Relaxed structures: ZrCrGe

Films of ZrCrGe with (10-10) faces were cut to different thicknesses. Each has the bulk's composition, and bare surfaces. Indices refer to the conventional cell of the ordered crystal (P-62m). The in-plane lattice was held at the bulk's, and all atoms relaxed.

The (10-10) surface of ZrCrGe (P-62m), 5.8 Å film, spin-polarized, relaxed in PBEsol:
9
Lattice="6.7498 0 0 0 3.6609 0 0 0 17.7855" pbc="T T F"
Zr 1.937 0 6.709
Ge 6.709 1.83 6.887
Cr 4.186 1.83 7.433
Ge 3.486 0 8.893
Zr 6.189 0 8.893
Cr 1.785 1.83 8.893
Cr 4.186 1.83 10.353
Ge 6.709 1.83 10.898
Zr 1.937 0 11.077

The (10-10) surface of ZrCrGe (P-62m), 11.7 Å film, spin-polarized, relaxed in PBEsol:
18
Lattice="6.7498 0 0 0 3.6609 0 0 0 23.6309" pbc="T T F"
Zr 1.983 0 6.688
Ge 6.706 1.83 6.834
Cr 4.193 1.83 7.514
Cr 1.745 1.83 8.833
Zr 6.158 0 8.852
Ge 3.407 0 8.96
Cr 4.198 1.83 10.348
Ge 0.001 1.83 10.81
Zr 1.983 0 11.308
Zr 5.358 0 12.322
Ge 3.376 1.83 12.821
Cr 0.823 1.83 13.283
Ge 0.032 0 14.671
Zr 2.783 0 14.779
Cr 5.12 1.83 14.798
Cr 0.818 1.83 16.117
Ge 3.331 1.83 16.797
Zr 5.358 0 16.943

The (10-10) surface of ZrCrGe (P-62m), 17.5 Å film, spin-polarized, relaxed in PBEsol:
27
Lattice="6.7498 0 0 0 3.6609 0 0 0 29.4763" pbc="T T F"
Zr 1.983 0 6.69
Ge 6.708 1.83 6.838
Cr 4.195 1.83 7.514
Cr 1.747 1.83 8.838
Zr 6.158 0 8.857
Ge 3.41 0 8.958
Cr 4.204 1.83 10.344
Ge 0.004 1.83 10.819
Zr 1.982 0 11.297
Zr 5.367 0 12.336
Ge 3.371 1.83 12.795
Cr 0.814 1.83 13.316
Zr 2.761 0 14.738
Ge 6.744 0 14.738
Cr 5.107 1.83 14.738
Cr 0.814 1.83 16.16
Ge 3.371 1.83 16.681
Zr 5.367 0 17.14
Zr 1.982 0 18.179
Ge 0.004 1.83 18.657
Cr 4.204 1.83 19.132
Ge 3.41 0 20.518
Zr 6.158 0 20.619
Cr 1.747 1.83 20.638
Cr 4.195 1.83 21.962
Ge 6.708 1.83 22.638
Zr 1.983 0 22.786
